Relaxed structures: BaCuN

In BaCuN, one Cu atom in 8 was replaced by Mg, Zn or Ag. All runs used one cell of 24 atoms, in which the atoms and the lattice relaxed.

BaCuN (P42/mmc), relaxed in r2SCAN+SOC:
{"group": "P4_2/mmc", "cell": {"a": 3.776, "c": 8.199}, "sites": [["Ba", "2e", 0, 0, 0.25], ["Cu", "2b", 0.5, 0.5, 0], ["N", "2d", 0, 0.5, 0.5]]}

BaCuN (P42/mmc), relaxed in HSE12s+SOC:
{"group": "P4_2/mmc", "cell": {"a": 3.808, "c": 8.064}, "sites": [["Ba", "2e", 0, 0, 0.25], ["Cu", "2b", 0.5, 0.5, 0], ["N", "2d", 0, 0.5, 0.5]]}

Mg substituting for Cu in BaCuN (P42/mmc), 1 in 8, relaxed in r2SCAN:
{"group": "Immm", "cell": {"a": 7.546, "b": 7.704, "c": 16.406}, "sites": [["Ba", "16o", 0.246, 0.2599, 0.1268], ["Cu", "2a", 0, 0, 0], ["Cu", "2c", 0, 0, 0.5], ["Cu", "2d", 0, 0.5, 0], ["Cu", "4i", 0, 0, 0.2441], ["Cu", "4j", 0, 0.5, 0.259], ["Mg", "2b", 0, 0.5, 0.5], ["N", "4g", 0, 0.25, 0], ["N", "4h", 0, 0.2438, 0.5], ["N", "8m", 0.2498, 0, 0.2444]]}

Mg substituting for Cu in BaCuN (P42/mmc), 1 in 8, relaxed in PBEsol:
{"group": "Immm", "cell": {"a": 7.463, "b": 7.642, "c": 16.195}, "sites": [["Ba", "16o", 0.2462, 0.2592, 0.3735], ["Cu", "2a", 0, 0, 0], ["Cu", "2b", 0, 0.5, 0.5], ["Cu", "2c", 0, 0, 0.5], ["Cu", "4i", 0, 0, 0.2557], ["Cu", "4j", 0, 0.5, 0.2417], ["Mg", "2d", 0, 0.5, 0], ["N", "4g", 0, 0.2421, 0], ["N", "4h", 0, 0.25, 0.5], ["N", "8m", 0.2497, 0, 0.2551]]}

Mg substituting for Cu in BaCuN (P42/mmc), 1 in 8, relaxed in r2SCAN+SOC:
{"group": "Immm", "cell": {"a": 7.545, "b": 7.707, "c": 16.402}, "sites": [["Ba", "16o", 0.246, 0.26, 0.3732], ["Cu", "2a", 0, 0, 0], ["Cu", "2b", 0, 0.5, 0.5], ["Cu", "2c", 0, 0, 0.5], ["Cu", "4i", 0, 0, 0.256], ["Cu", "4j", 0, 0.5, 0.2409], ["Mg", "2d", 0, 0.5, 0], ["N", "4g", 0, 0.2437, 0], ["N", "4h", 0, 0.2501, 0.5], ["N", "8m", 0.2498, 0, 0.2556]]}

Zn substituting for Cu in BaCuN (P42/mmc), 1 in 8, relaxed in r2SCAN:
{"group": "Immm", "cell": {"a": 7.556, "b": 7.561, "c": 16.52}, "sites": [["Ba", "16o", 0.2471, 0.2533, 0.3736], ["Cu", "2a", 0, 0, 0], ["Cu", "2b", 0, 0.5, 0.5], ["Cu", "2c", 0, 0, 0.5], ["Cu", "4i", 0, 0, 0.2513], ["Cu", "4j", 0, 0.5, 0.2468], ["N", "4g", 0, 0.2527, 0], ["N", "4h", 0, 0.25, 0.5], ["N", "8m", 0.25, 0, 0.2516], ["Zn", "2d", 0, 0.5, 0]]}

Zn substituting for Cu in BaCuN (P42/mmc), 1 in 8, relaxed in PBEsol:
{"group": "Immm", "cell": {"a": 7.468, "b": 7.486, "c": 16.327}, "sites": [["Ba", "16o", 0.2473, 0.2534, 0.3737], ["Cu", "2a", 0, 0, 0], ["Cu", "2b", 0, 0.5, 0.5], ["Cu", "2c", 0, 0, 0.5], ["Cu", "4i", 0, 0, 0.2515], ["Cu", "4j", 0, 0.5, 0.2469], ["N", "4g", 0, 0.2514, 0], ["N", "4h", 0, 0.2501, 0.5], ["N", "8m", 0.2499, 0, 0.2516], ["Zn", "2d", 0, 0.5, 0]]}

Zn substituting for Cu in BaCuN (P42/mmc), 1 in 8, relaxed in r2SCAN+SOC:
{"group": "Immm", "cell": {"a": 7.557, "b": 7.563, "c": 16.51}, "sites": [["Ba", "16o", 0.247, 0.2533, 0.3735], ["Cu", "2a", 0, 0, 0], ["Cu", "2b", 0, 0.5, 0.5], ["Cu", "2c", 0, 0, 0.5], ["Cu", "4i", 0, 0, 0.2514], ["Cu", "4j", 0, 0.5, 0.2468], ["N", "4g", 0, 0.2527, 0], ["N", "4h", 0, 0.25, 0.5], ["N", "8m", 0.25, 0, 0.2517], ["Zn", "2d", 0, 0.5, 0]]}

Zn substituting for Cu in BaCuN (P42/mmc), 1 in 8, relaxed in HSE06:
{"group": "Immm", "cell": {"a": 7.631, "b": 7.64, "c": 16.3}, "sites": [["Ba", "16o", 0.247, 0.2534, 0.1263], ["Cu", "2a", 0, 0, 0], ["Cu", "2c", 0, 0, 0.5], ["Cu", "2d", 0, 0.5, 0], ["Cu", "4i", 0, 0, 0.2485], ["Cu", "4j", 0, 0.5, 0.2531], ["N", "4g", 0, 0.2502, 0], ["N", "4h", 0, 0.2533, 0.5], ["N", "8m", 0.2499, 0.5, 0.2519], ["Zn", "2b", 0, 0.5, 0.5]]}

Ag substituting for Cu in BaCuN (P42/mmc), 1 in 8, relaxed in r2SCAN:
{"group": "Immm", "cell": {"a": 7.534, "b": 7.774, "c": 16.282}, "sites": [["Ag", "2d", 0, 0.5, 0], ["Ba", "16o", 0.2492, 0.2541, 0.3744], ["Cu", "2a", 0, 0, 0], ["Cu", "2b", 0, 0.5, 0.5], ["Cu", "2c", 0, 0, 0.5], ["Cu", "4i", 0, 0, 0.2524], ["Cu", "4j", 0, 0.5, 0.2474], ["N", "4g", 0, 0.2349, 0], ["N", "4h", 0, 0.2501, 0.5], ["N", "8m", 0.2499, 0.5, 0.2478]]}

Ag substituting for Cu in BaCuN (P42/mmc), 1 in 8, relaxed in PBEsol:
{"group": "Immm", "cell": {"a": 7.453, "b": 7.679, "c": 16.112}, "sites": [["Ag", "2d", 0, 0.5, 0], ["Ba", "16o", 0.249, 0.2542, 0.3744], ["Cu", "2a", 0, 0, 0], ["Cu", "2b", 0, 0.5, 0.5], ["Cu", "2c", 0, 0, 0.5], ["Cu", "4i", 0, 0, 0.2524], ["Cu", "4j", 0, 0.5, 0.2473], ["N", "4g", 0, 0.2358, 0], ["N", "4h", 0, 0.2501, 0.5], ["N", "8m", 0.25, 0, 0.2522]]}

Ag substituting for Cu in BaCuN (P42/mmc), 1 in 8, relaxed in r2SCAN+SOC:
{"group": "Immm", "cell": {"a": 7.534, "b": 7.773, "c": 16.278}, "sites": [["Ag", "2d", 0, 0.5, 0], ["Ba", "16o", 0.2492, 0.2541, 0.3744], ["Cu", "2a", 0, 0, 0], ["Cu", "2b", 0, 0.5, 0.5], ["Cu", "2c", 0, 0, 0.5], ["Cu", "4i", 0, 0, 0.2524], ["Cu", "4j", 0, 0.5, 0.2474], ["N", "4g", 0, 0.2349, 0], ["N", "4h", 0, 0.2501, 0.5], ["N", "8m", 0.2499, 0.5, 0.2478]]}

Ag substituting for Cu in BaCuN (P42/mmc), 1 in 8, relaxed in HSE06:
{"group": "Immm", "cell": {"a": 7.592, "b": 7.806, "c": 16.123}, "sites": [["Ag", "2d", 0, 0.5, 0], ["Ba", "16o", 0.2492, 0.254, 0.3744], ["Cu", "2a", 0, 0, 0], ["Cu", "2b", 0, 0.5, 0.5], ["Cu", "2c", 0, 0, 0.5], ["Cu", "4i", 0, 0, 0.2524], ["Cu", "4j", 0, 0.5, 0.2473], ["N", "4g", 0, 0.2361, 0], ["N", "4h", 0, 0.2502, 0.5], ["N", "8m", 0.2499, 0.5, 0.2478]]}

Ag substituting for Cu in BaCuN (P42/mmc), 1 in 8, relaxed in HSE12s+SOC:
{"group": "Immm", "cell": {"a": 7.602, "b": 7.813, "c": 16.036}, "sites": [["Ag", "2d", 0, 0.5, 0], ["Ba", "16o", 0.2492, 0.254, 0.3744], ["Cu", "2a", 0, 0, 0], ["Cu", "2b", 0, 0.5, 0.5], ["Cu", "2c", 0, 0, 0.5], ["Cu", "4i", 0, 0, 0.2523], ["Cu", "4j", 0, 0.5, 0.2474], ["N", "4g", 0, 0.2361, 0], ["N", "4h", 0, 0.2502, 0.5], ["N", "8m", 0.2499, 0.5, 0.2477]]}
